Bi4S2TeSeCl4 (Cm)

Bi4S2TeSeCl4 was derived from Bi2STeCl2 (P3m1) by replacing 50% of the Te by Se in an ordered pattern.

Structure relaxed by HSE06+D3 in the program VASP. Relaxed separately: r2SCAN+D3(BJ) (VASP) and the machine-learned potential PET-OMAD-S+D3(BJ).

Computing times, on virtual CPUs of a shared Intel Xeon server
Method | k-points | One run
HSE06+D3 (VASP) | 3×3×3 | 11 min on 16 CPUs
r2SCAN+D3(BJ) (VASP) | 6×6×6 | 3.4 min on 12 CPUs
r2SCAN (VASP) | 6×6×6 | 9 min on 2 CPUs
MS-PBEl (VASP) | 6×6×6 | 4.3 min on 8 CPUs
DD-RSH-CAM (VASP) | 3×3×3 | 9.3 min on 16 CPUs
PET-OMAD-S+D3(BJ) | n/a | under 1 s on 1 CPU
One run is the wall time to compute the 12-atom cell from scratch, at fixed geometry with those k-points, plus any analysis of its bands, orbitals and charges, which differs between methods. One run of DD-RSH-CAM (VASP) leaves out the run for its permittivity. Semilocal runs correct the energies, forces and stresses of HSE06+D3 (VASP) for a coarse k-mesh, and a single run's time leaves them out.

Spin-orbit coupling is left out of the properties listed below, though the crystal holds Bi and Te. The formation energy's elemental references include the S8 molecule. HSE06+D3 (VASP): In tests on layered crystals, this functional mostly had a layer's own lattice within 1%, but put the layers 2 to 3% too far apart. The HSE06+D3 k-mesh is coarse, which can put its gap about 0.1 eV off.

{"space_group": "Cm (No. 8)", "abc_angstrom": [26.183, 4.098, 7.096], "angles": [90, 105.71, 90], "sites": [["S", "2a", 0.0561, 0, 0.3878], ["S", "2a", 0.556, 0, 0.8903], ["Cl", "2a", 0.6725, 0, 0.338], ["Cl", "2a", 0.1741, 0, 0.8429], ["Cl", "2a", 0.9342, 0, 0.5971], ["Cl", "2a", 0.4343, 0, 0.104], ["Se", "2a", 0.3027, 0, 0.304], ["Te", "2a", 0.8128, 0, 0.812], ["Bi", "2a", 0.0029, 0, 0.0029], ["Bi", "2a", 0.5026, 0, 0.5017], ["Bi", "2a", 0.2414, 0, 0.5716], ["Bi", "2a", 0.7409, 0, 0.0784]]}

Band gap (eV): HSE06+D3 gives 1.81, r2SCAN+D3(BJ) gives 1.44
Formation energy (eV/atom): r2SCAN+D3(BJ) gives −0.758, PET-OMAD-S+D3(BJ) gives −0.702
Volume per atom (Å³): HSE06+D3 gives 30.54, r2SCAN+D3(BJ) gives 29.75, PET-OMAD-S+D3(BJ) gives 27.43
Bulk modulus (GPa): PET-OMAD-S+D3(BJ) gives 30

In HSE06+D3 the gap is indirect; the conduction edge is mainly Bi p.

At 0 K, PET-OMAD-S+D3(BJ) finds no imaginary vibration in a supercell of 48 atoms.